Relaxed structures: CoRuNi4Zn2C2

In CoRuNi4Zn2C2, every Ru atom was replaced by Fe, Rh or Ir. Each began in the structure of CoRuNi4Zn2C2, and the atoms and the lattice relaxed within its symmetry.

CoRuNi4Zn2C2 (I4/mmm), relaxed in r2SCAN (our DFT code):
{"group": "I4/mmm", "cell": {"a": 5.311, "c": 7.615}, "sites": [["C", "4e", 0, 0, 0.2594], ["Co", "2b", 0, 0, 0.5], ["Ni", "8f", 0.25, 0.25, 0.25], ["Ru", "2a", 0, 0, 0], ["Zn", "4c", 0, 0.5, 0]]}

CoRuNi4Zn2C2 (I4/mmm), relaxed in PBEsol (our DFT code):
{"group": "I4/mmm", "cell": {"a": 5.29, "c": 7.595}, "sites": [["C", "4e", 0, 0, 0.2591], ["Co", "2b", 0, 0, 0.5], ["Ni", "8f", 0.25, 0.25, 0.25], ["Ru", "2a", 0, 0, 0], ["Zn", "4c", 0, 0.5, 0]]}

CoRuNi4Zn2C2 (I4/mmm), relaxed in rMS-RPBEl (VASP):
{"group": "I4/mmm", "cell": {"a": 5.339, "c": 7.608}, "sites": [["C", "4e", 0, 0, 0.259], ["Co", "2b", 0, 0, 0.5], ["Ni", "8f", 0.25, 0.25, 0.25], ["Ru", "2a", 0, 0, 0], ["Zn", "4c", 0, 0.5, 0]]}

CoRuNi4Zn2C2 (I4/mmm), relaxed in HSE06 (our DFT code):
{"group": "I4/mmm", "cell": {"a": 5.338, "c": 7.511}, "sites": [["C", "4e", 0, 0, 0.2584], ["Co", "2b", 0, 0, 0.5], ["Ni", "8f", 0.25, 0.25, 0.25], ["Ru", "2a", 0, 0, 0], ["Zn", "4c", 0, 0.5, 0]]}

FeCoNi4Zn2C2 (I4/mmm), relaxed in PBEsol (our DFT code):
{"group": "I4/mmm", "cell": {"a": 5.278, "c": 7.308}, "sites": [["C", "4e", 0, 0, 0.2494], ["Co", "2b", 0, 0, 0.5], ["Fe", "2a", 0, 0, 0], ["Ni", "8f", 0.25, 0.25, 0.25], ["Zn", "4c", 0, 0.5, 0]]}

FeCoNi4Zn2C2 (I4/mmm), relaxed in rMS-RPBEl (VASP):
{"group": "I4/mmm", "cell": {"a": 5.327, "c": 7.333}, "sites": [["C", "4e", 0, 0, 0.2496], ["Co", "2b", 0, 0, 0.5], ["Fe", "2a", 0, 0, 0], ["Ni", "8f", 0.25, 0.25, 0.25], ["Zn", "4c", 0, 0.5, 0]]}

FeCoNi4Zn2C2 (I4/mmm), relaxed in HSE06 (our DFT code):
{"group": "I4/mmm", "cell": {"a": 5.321, "c": 7.227}, "sites": [["C", "4e", 0, 0, 0.2485], ["Co", "2b", 0, 0, 0.5], ["Fe", "2a", 0, 0, 0], ["Ni", "8f", 0.25, 0.25, 0.25], ["Zn", "4c", 0, 0.5, 0]]}

CoRhNi4Zn2C2 (I4/mmm), relaxed in PBEsol (our DFT code):
{"group": "I4/mmm", "cell": {"a": 5.292, "c": 7.6}, "sites": [["C", "4e", 0, 0, 0.2606], ["Co", "2b", 0, 0, 0.5], ["Ni", "8f", 0.25, 0.25, 0.25], ["Rh", "2a", 0, 0, 0], ["Zn", "4c", 0, 0.5, 0]]}

CoRhNi4Zn2C2 (I4/mmm), relaxed in rMS-RPBEl (VASP):
{"group": "I4/mmm", "cell": {"a": 5.341, "c": 7.616}, "sites": [["C", "4e", 0, 0, 0.2606], ["Co", "2b", 0, 0, 0.5], ["Ni", "8f", 0.25, 0.25, 0.25], ["Rh", "2a", 0, 0, 0], ["Zn", "4c", 0, 0.5, 0]]}

CoRhNi4Zn2C2 (I4/mmm), relaxed in HSE06 (our DFT code):
{"group": "I4/mmm", "cell": {"a": 5.339, "c": 7.519}, "sites": [["C", "4e", 0, 0, 0.2607], ["Co", "2b", 0, 0, 0.5], ["Ni", "8f", 0.25, 0.25, 0.25], ["Rh", "2a", 0, 0, 0], ["Zn", "4c", 0, 0.5, 0]]}

CoIrNi4Zn2C2 (I4/mmm), relaxed in PBEsol (our DFT code):
{"group": "I4/mmm", "cell": {"a": 5.315, "c": 7.596}, "sites": [["C", "4e", 0, 0, 0.2616], ["Co", "2b", 0, 0, 0.5], ["Ir", "2a", 0, 0, 0], ["Ni", "8f", 0.25, 0.25, 0.25], ["Zn", "4c", 0, 0.5, 0]]}

CoIrNi4Zn2C2 (I4/mmm), relaxed in rMS-RPBEl (VASP):
{"group": "I4/mmm", "cell": {"a": 5.362, "c": 7.603}, "sites": [["C", "4e", 0, 0, 0.2618], ["Co", "2b", 0, 0, 0.5], ["Ir", "2a", 0, 0, 0], ["Ni", "8f", 0.25, 0.25, 0.25], ["Zn", "4c", 0, 0.5, 0]]}

CoIrNi4Zn2C2 (I4/mmm), relaxed in HSE06 (our DFT code):
{"group": "I4/mmm", "cell": {"a": 5.363, "c": 7.516}, "sites": [["C", "4e", 0, 0, 0.2617], ["Co", "2b", 0, 0, 0.5], ["Ir", "2a", 0, 0, 0], ["Ni", "8f", 0.25, 0.25, 0.25], ["Zn", "4c", 0, 0.5, 0]]}
